Rh3GeBi2 (Cmc21)

The starting structure is a calculated one from the Alexandria database (agm003415968).

How was it computed?
Structure relaxed by r2SCAN in our DFT code. Also run on that structure: the hybrid HSE06 (our DFT code). Relaxed separately: PBEsol (our DFT code) and the machine-learned potential MACE-MPA-0.

Computing times, on virtual CPUs of a shared AMD EPYC server
Method | k-points | One run
r2SCAN (our DFT code) | 6×6×6 | 3.2 min on 1 CPU
r2SCAN (VASP) | 6×6×6 | not given
PBEsol (our DFT code) | 6×6×6 | 1.8 min on 1 CPU
r2SCAN+SOC (our DFT code) | 6×6×6 | 2.2 min on 4 CPUs
HSE06 (our DFT code) | 6×6×6 | 4.2 min on 12 CPUs
HISS (our DFT code) | 6×6×6 | 2.2 min on 12 CPUs
MACE-MPA-0 | n/a | under 1 s on 1 CPU
One run is the wall time to compute the 12-atom cell from scratch, at fixed geometry with those k-points, plus any analysis of its bands, orbitals and charges, which differs between methods.

HSE06 tends to make a metal's bands too wide and its moments too large, so a GGA is often nearer to measurement. The density of states is a broadened average over interpolated bands, and can be 20% or more from the value at the Fermi level itself.

What does the calculation predict?
Property | Method and value
Formation energy (eV/atom) | r2SCAN gives −0.308, PBEsol gives −0.308, MACE-MPA-0 gives −0.329
Volume per atom (Å³) | r2SCAN gives 19.00, PBEsol gives 18.60, MACE-MPA-0 gives 19.41
Bulk modulus (GPa) | PBEsol gives 141, MACE-MPA-0 gives 103
Density of states within 0.4 eV of E_F (states/eV per atom) | r2SCAN gives 0.51, HSE06 gives 0.41, PBEsol gives 0.53
Shear modulus (GPa) | PBEsol gives 42, MACE-MPA-0 gives 37
Debye temperature from elasticity (K) | PBEsol gives 238, MACE-MPA-0 gives 224
Highest phonon at Γ (cm⁻¹) | PBEsol gives 250, MACE-MPA-0 gives 200

It has no band gap in r2SCAN. It has none in HSE06 or HISS either.

What is known of its stability?
At 0 K, PBEsol finds no imaginary vibration at the zone centre.

Where are the atoms?
data_Rh3GeBi2
_symmetry_space_group_name_H-M 'Cmc21'
_symmetry_Int_Tables_number 36
_cell_length_a 11.696
_cell_length_b 6.771
_cell_length_c 5.757
_cell_angle_alpha 90
_cell_angle_beta 90
_cell_angle_gamma 90
loop_
_atom_site_label
_atom_site_fract_x
_atom_site_fract_y
_atom_site_fract_z
Ge1 0 0.3008 0.3113
Rh1 0 0.0436 0.9994
Rh2 0.1259 0.46 0.0275
Bi1 0.3272 0.3292 0.2118